PbAl2SnO6 (P-3m1)

PbAl2SnO6 was modelled from PbAl2TiO6 (P-3m1; itself made from InGaO3 by substitution) by replacing Ti by Sn.

The geometry is from PBE (VASP, 520 eV cutoff) under symmetry constraints. Values from the machine-learned potential SevenNet-l3i5 follow a separate relaxation.

Computing times, on virtual CPUs of a shared server
Method | k-points | One run
PBE (VASP) | 11×11×3 | 2.6 min on 2 CPUs
SevenNet-l3i5 | n/a | under 1 s on 1 CPU
One run is the wall time to compute the 10-atom cell from scratch, at fixed geometry with those k-points, plus any analysis of its bands, orbitals and charges, which differs between methods.

A machine-learned potential finds that this structure, once disturbed, distorts and gains at least 36 meV per atom. The density of states is a broadened average over interpolated bands, and can be 20% or more from the value at the Fermi level itself. The orbitals' densities at the program's own Fermi level add up to more than the PBE density of states. Two such values in three are over 10% too low, and some by half.

The crystal is trigonal (P-3m1). Its primitive cell in extended XYZ format, in Å:
10
Lattice="3.4784 0 0 -1.7392 3.0124 0 0 0 11.956" pbc="T T T"
O 0 2.008 5.159
O 1.739 1.004 10.444
O 1.739 1.004 6.797
O 0 2.008 1.512
O 0 0 3.587
O 0 0 8.369
Al 1.739 1.004 8.723
Al 0 2.008 3.233
Sn 0 0 5.978
Pb 0 0 0

Formation energy (eV/atom): PBE gives −1.935, SevenNet-l3i5 gives −1.936
Volume per atom (Å³): PBE gives 12.53, SevenNet-l3i5 gives 12.49
Bulk modulus (GPa): SevenNet-l3i5 gives 127
Density of states at E_F (states/eV per atom): PBE gives 0.09

It has no band gap in PBE, and the states at the Fermi level are mainly O p and Pb s.

At 0 K, SevenNet-l3i5 finds it unstable, with imaginary vibration in a supercell of 40 atoms (down to 89i cm⁻¹).